Relaxed structures: NiCuTe

In NiCuTe, every Cu atom was replaced by Zn, Ag or Au. Each began in the structure of NiCuTe, and the atoms and the lattice relaxed within its symmetry.

NiCuTe (F-43m), relaxed in LDA (VASP):
{"group": "F-43m", "cell": {"a": 5.735}, "sites": [["Cu", "4a", 0, 0, 0], ["Ni", "4c", 0.25, 0.25, 0.25], ["Te", "4b", 0, 0, 0.5]]}

NiCuTe (F-43m), relaxed in r2SCAN+rVV10 (our DFT code):
{"group": "F-43m", "cell": {"a": 5.799}, "sites": [["Cu", "4a", 0, 0, 0], ["Ni", "4c", 0.25, 0.25, 0.25], ["Te", "4b", 0, 0, 0.5]]}

NiZnTe (F-43m), relaxed in PBEsol (our DFT code):
{"group": "F-43m", "cell": {"a": 5.918}, "sites": [["Ni", "4c", 0.25, 0.25, 0.25], ["Te", "4b", 0, 0, 0.5], ["Zn", "4a", 0, 0, 0]]}

NiAgTe (F-43m), relaxed in PBEsol (our DFT code):
{"group": "F-43m", "cell": {"a": 6.04}, "sites": [["Ag", "4a", 0, 0, 0], ["Ni", "4c", 0.25, 0.25, 0.25], ["Te", "4b", 0, 0, 0.5]]}

NiAgTe (F-43m), relaxed in LDA (VASP):
{"group": "F-43m", "cell": {"a": 5.983}, "sites": [["Ag", "4a", 0, 0, 0], ["Ni", "4c", 0.25, 0.25, 0.25], ["Te", "4b", 0, 0, 0.5]]}

NiAgTe (F-43m), relaxed in r2SCAN+rVV10 (our DFT code):
{"group": "F-43m", "cell": {"a": 6.071}, "sites": [["Ag", "4a", 0, 0, 0], ["Ni", "4c", 0.25, 0.25, 0.25], ["Te", "4b", 0, 0, 0.5]]}

NiAuTe (F-43m), relaxed in PBEsol (our DFT code):
{"group": "F-43m", "cell": {"a": 6.054}, "sites": [["Au", "4a", 0, 0, 0], ["Ni", "4c", 0.25, 0.25, 0.25], ["Te", "4b", 0, 0, 0.5]]}

NiAgTe (F-43m), held on the lattice of NiCuTe, spin-polarized, relaxed in r2SCAN (our DFT code):
{"group": "F-43m", "cell": {"a": 5.826}, "sites": [["Ag", "4a", 0, 0, 0], ["Ni", "4c", 0.25, 0.25, 0.25], ["Te", "4b", 0, 0, 0.5]]}

NiAgTe (F-43m), held on the lattice of NiCuTe, spin-polarized, relaxed in PBEsol (our DFT code):
{"group": "F-43m", "cell": {"a": 5.785}, "sites": [["Ag", "4a", 0, 0, 0], ["Ni", "4c", 0.25, 0.25, 0.25], ["Te", "4b", 0, 0, 0.5]]}
